Relaxed structures: Ti3Nb2C4

In Ti3Nb2C4, every Ti atom was replaced by Zr or Hf. Each began in the structure of Ti3Nb2C4, and the atoms and the lattice relaxed within its symmetry.

Zr3Nb2C4 (C2/m), relaxed in PBEsol (VASP):
{"group": "C2/m", "cell": {"a": 10.863, "b": 3.264, "c": 7.976, "beta": 121.81}, "sites": [["C", "4i", 0.0971, 0.5, 0.8944], ["C", "4i", 0.2035, 0, 0.3101], ["Nb", "4i", 0.1112, 0.5, 0.3857], ["Zr", "2a", 0, 0, 0], ["Zr", "4i", 0.1954, 0, 0.7964]]}

Hf3Nb2C4 (C2/m), relaxed in PBEsol (VASP):
{"group": "C2/m", "cell": {"a": 10.736, "b": 3.228, "c": 7.881, "beta": 121.38}, "sites": [["C", "4i", 0.0983, 0.5, 0.8965], ["C", "4i", 0.2035, 0, 0.3066], ["Hf", "2a", 0, 0, 0], ["Hf", "4i", 0.1969, 0, 0.7982], ["Nb", "4i", 0.1099, 0.5, 0.3867]]}

Zr3Nb2C4 (C2/m), held on the lattice of Ti3Nb2C4, relaxed in r2SCAN (VASP):
{"group": "C2/m", "cell": {"a": 10.231, "b": 3.112, "c": 7.554, "beta": 119.16}, "sites": [["C", "4i", 0.0987, 0.5, 0.8943], ["C", "4i", 0.1977, 0, 0.3117], ["Nb", "4i", 0.1034, 0.5, 0.3958], ["Zr", "2a", 0, 0, 0], ["Zr", "4i", 0.1987, 0, 0.7951]]}

Zr3Nb2C4 (C2/m), held on the lattice of Ti3Nb2C4, relaxed in PBEsol (VASP):
{"group": "C2/m", "cell": {"a": 10.141, "b": 3.087, "c": 7.485, "beta": 119.03}, "sites": [["C", "4i", 0.0991, 0.5, 0.8945], ["C", "4i", 0.1973, 0, 0.3118], ["Nb", "4i", 0.1026, 0.5, 0.3967], ["Zr", "2a", 0, 0, 0], ["Zr", "4i", 0.1994, 0, 0.7953]]}
